Relaxed structures: Sn2Pt2S7Te

One point defect at a time was put into Sn2Pt2S7Te: S vacancy (site 5 of 5); Pt-on-S antisite (site 5 of 5); Sn-on-Pt antisite. The perfect cell has 24 atoms. Its lattice was held, and the atoms relaxed.

A neutral S vacancy (site 5 of 5) in Sn2Pt2S7Te (Cm), 24-atom cell, relaxed in HSE06:
23
Lattice="0 -7.3088 0 2.0882 -3.6544 6.1035 -12.471 0 -0.0208" pbc="T T T"
S -2.143 -7.309 0.869
S -5.036 -5.528 0.859
S -5.036 -1.781 0.859
S -8.414 -7.309 1.01
S -11.231 -5.406 0.952
S -8.388 -3.654 0.98
S -2.303 -3.654 0.951
S -11.231 -1.903 0.952
Sn -0.122 -3.654 2.12
Pt -3.113 -5.518 2.238
Pt -3.113 -1.791 2.238
Sn -6.247 -7.309 2.289
Pt -9.284 -5.422 2.266
Pt -9.284 -1.887 2.266
S -3.983 -7.309 3.506
S -1.156 -9.197 3.655
S -7.393 -9.124 3.701
Te -10.475 -7.309 3.746
S -7.393 -5.493 3.701
S -1.156 -5.42 3.655
Te -4.305 -3.654 3.679
Sn -8.195 -7.309 5.378
Sn -2.007 -3.654 5.365

A neutral S vacancy (site 5 of 5) in Sn2Pt2S7Te (Cm), 24-atom cell, relaxed in PBEsol:
23
Lattice="0 -7.2814 0 2.0906 -3.6407 6.0701 -12.4063 0 -0.0478" pbc="T T T"
S -2.097 -7.281 0.892
S -4.993 -5.472 0.855
S -11.187 -5.422 0.88
S -8.341 -3.641 0.929
S -11.187 -1.859 0.88
S -4.993 -1.809 0.855
S -8.369 -7.281 0.956
S -2.263 -3.641 0.958
Sn -0.066 -3.641 2.139
Pt -3.076 -5.495 2.245
Pt -9.247 -5.41 2.196
Pt -9.247 -1.871 2.196
Pt -3.076 -1.786 2.245
Sn -6.196 -7.281 2.258
S -3.947 -7.281 3.519
S -7.376 -9.128 3.641
S -7.376 -5.435 3.641
S -1.123 -9.127 3.656
Te -10.471 -7.281 3.671
S -1.123 -5.436 3.656
Te -4.305 -3.641 3.688
Sn -8.167 -7.281 5.295
Sn -1.973 -3.641 5.343

A neutral S vacancy (site 5 of 5) in Sn2Pt2S7Te (Cm), 24-atom cell, relaxed in r2SCAN:
23
Lattice="0 -7.3185 0 2.1069 -3.6593 6.1079 -12.5133 0 -0.0447" pbc="T T T"
S -5.049 -5.52 0.849
S -5.049 -1.798 0.849
S -2.13 -7.318 0.861
S -11.273 -5.428 0.918
S -2.292 -3.659 0.941
S -11.273 -1.89 0.918
S -8.425 -7.318 0.961
S -8.409 -3.659 0.952
Sn -0.107 -3.659 2.13
Pt -3.118 -5.523 2.244
Pt -9.317 -5.44 2.238
Pt -9.317 -1.879 2.238
Pt -3.118 -1.796 2.244
Sn -6.26 -7.319 2.27
S -3.997 -7.319 3.523
S -7.423 -9.15 3.681
S -1.148 -9.192 3.664
Te -10.522 -7.319 3.734
S -7.423 -5.487 3.681
S -1.148 -5.445 3.664
Te -4.325 -3.659 3.704
Sn -8.217 -7.318 5.357
Sn -1.996 -3.659 5.37

A neutral Pt-on-S antisite (site 5 of 5) in Sn2Pt2S7Te (Cm), 24-atom cell, relaxed in HSE06:
24
Lattice="0 -7.3088 0 2.0882 -3.6544 6.1035 -12.471 0 -0.0208" pbc="T T T"
S -11.276 -5.443 0.835
S -11.276 -1.866 0.835
S -2.116 -7.309 0.875
S -5.011 -5.515 0.85
S -8.416 -3.654 0.912
S -5.011 -1.794 0.85
S -8.435 -7.309 0.967
S -2.165 -3.654 1.063
Sn -6.219 -7.309 2.232
Pt -9.332 -5.477 2.21
Pt -9.332 -1.831 2.21
Pt -3.086 -5.514 2.256
Sn 0.085 -3.654 2.338
Pt -3.086 -1.795 2.256
S -4.007 -7.309 3.505
S -1.179 -9.158 3.697
S -7.446 -9.102 3.655
Te -10.548 -7.309 3.679
S -7.446 -5.515 3.655
S -1.179 -5.459 3.697
Te -4.279 -3.654 3.68
Pt -10.252 -3.654 3.782
Sn -8.252 -7.309 5.356
Sn -1.977 -3.654 5.369

A neutral Pt-on-S antisite (site 5 of 5) in Sn2Pt2S7Te (Cm), 24-atom cell, relaxed in PBEsol:
24
Lattice="0 -7.2814 0 2.0906 -3.6407 6.0701 -12.4063 0 -0.0478" pbc="T T T"
S -11.228 -5.455 0.794
S -4.978 -5.464 0.832
S -11.228 -1.826 0.794
S -4.978 -1.817 0.832
S -8.401 -7.281 0.929
S -2.072 -7.281 0.868
S -8.359 -3.641 0.873
S -2.136 -3.641 1.042
Sn -6.176 -7.281 2.207
Pt -9.281 -5.46 2.163
Pt -3.055 -5.493 2.237
Pt -9.281 -1.822 2.163
Pt -3.055 -1.788 2.237
Sn 0.111 -3.641 2.348
S -3.965 -7.281 3.496
S -7.41 -9.105 3.614
Te -10.538 -7.281 3.633
S -7.41 -5.457 3.614
S -1.153 -9.089 3.679
S -1.153 -5.474 3.679
Te -4.284 -3.641 3.66
Pt -10.169 -3.641 3.761
Sn -8.221 -7.281 5.294
Sn -1.954 -3.641 5.328

A neutral Pt-on-S antisite (site 5 of 5) in Sn2Pt2S7Te (Cm), 24-atom cell, relaxed in r2SCAN:
24
Lattice="0 -7.3185 0 2.1069 -3.6593 6.1079 -12.5133 0 -0.0447" pbc="T T T"
S -11.315 -5.463 0.81
S -5.029 -5.51 0.834
S -11.315 -1.855 0.81
S -5.029 -1.809 0.834
S -8.457 -7.319 0.937
S -2.103 -7.318 0.853
S -8.426 -3.659 0.884
S -2.161 -3.659 1.042
Sn -6.235 -7.319 2.219
Pt -9.36 -5.487 2.195
Pt -9.36 -1.831 2.195
Pt -3.094 -5.519 2.251
Sn 0.091 -3.659 2.346
Pt -3.094 -1.8 2.251
S -4.019 -7.319 3.513
S -7.462 -9.13 3.644
S -7.462 -5.507 3.644
S -1.176 -9.154 3.696
Te -10.591 -7.319 3.681
S -1.176 -5.483 3.696
Te -4.302 -3.659 3.691
Pt -10.289 -3.659 3.767
Sn -8.268 -7.318 5.343
Sn -1.972 -3.659 5.365

A neutral Sn-on-Pt antisite in Sn2Pt2S7Te (Cm), 24-atom cell, relaxed in HSE06:
24
Lattice="0 -7.3088 0 2.0882 -3.6544 6.1035 -12.471 0 -0.0208" pbc="T T T"
S -2.096 -7.211 0.846
S -11.248 -5.456 0.848
S -5.156 -1.784 0.756
S -5.025 -5.519 0.861
S -2.129 -3.764 0.938
S -8.363 -3.657 0.885
S -11.259 -1.875 0.861
S -8.46 -7.313 1.021
Sn -6.24 -7.322 2.252
Pt -9.331 -5.458 2.25
Pt -3.115 -5.489 2.272
Sn 0.029 -3.67 2.273
Pt -9.334 -1.871 2.254
Sn -3.076 -1.769 2.253
S -10.225 -3.67 3.51
S -4.085 -7.174 3.623
S -7.396 -9.108 3.67
Te -10.514 -7.311 3.689
S -7.417 -5.526 3.67
S -1.194 -5.42 3.702
S -0.993 -9.179 3.787
Te -4.388 -3.752 3.803
Sn -8.212 -7.316 5.369
Sn -2.015 -3.637 5.371

A neutral Sn-on-Pt antisite in Sn2Pt2S7Te (Cm), 24-atom cell, relaxed in PBEsol:
24
Lattice="0 -7.2814 0 2.0906 -3.6407 6.0701 -12.4063 0 -0.0478" pbc="T T T"
S -5.136 -1.816 0.719
S -2.058 -7.167 0.839
S -11.187 -5.464 0.808
S -5 -5.474 0.844
S -11.199 -1.835 0.821
S -2.121 -3.759 0.9
S -8.294 -3.641 0.863
S -8.415 -7.287 0.976
Sn -6.195 -7.307 2.22
Pt -9.274 -5.438 2.214
Pt -9.28 -1.864 2.219
Sn -3.058 -1.767 2.237
Pt -3.097 -5.466 2.258
Sn 0.034 -3.65 2.25
S -10.161 -3.658 3.482
S -7.344 -9.111 3.632
S -4.055 -7.143 3.624
S -7.36 -5.478 3.629
Te -10.493 -7.283 3.656
S -1.173 -5.424 3.678
S -0.956 -9.106 3.77
Te -4.404 -3.74 3.8
Sn -8.161 -7.289 5.31
Sn -1.989 -3.619 5.33

A neutral Sn-on-Pt antisite in Sn2Pt2S7Te (Cm), 24-atom cell, relaxed in r2SCAN:
24
Lattice="0 -7.3185 0 2.1069 -3.6593 6.1079 -12.5133 0 -0.0447" pbc="T T T"
S -5.172 -1.801 0.74
S -2.087 -7.222 0.833
S -11.286 -5.475 0.819
S -5.042 -5.516 0.848
S -11.298 -1.864 0.832
S -2.131 -3.77 0.918
S -8.374 -3.66 0.855
S -8.481 -7.322 0.988
Sn -6.256 -7.334 2.238
Pt -9.36 -5.467 2.235
Pt -9.365 -1.87 2.239
Sn -3.083 -1.772 2.246
Pt -3.125 -5.495 2.271
Sn 0.032 -3.674 2.269
S -10.261 -3.675 3.507
S -4.099 -7.189 3.632
S -7.412 -9.135 3.657
Te -10.557 -7.318 3.691
S -7.433 -5.519 3.656
S -1.187 -5.441 3.701
S -0.987 -9.177 3.786
Te -4.407 -3.752 3.818
Sn -8.226 -7.325 5.353
Sn -2.006 -3.641 5.368
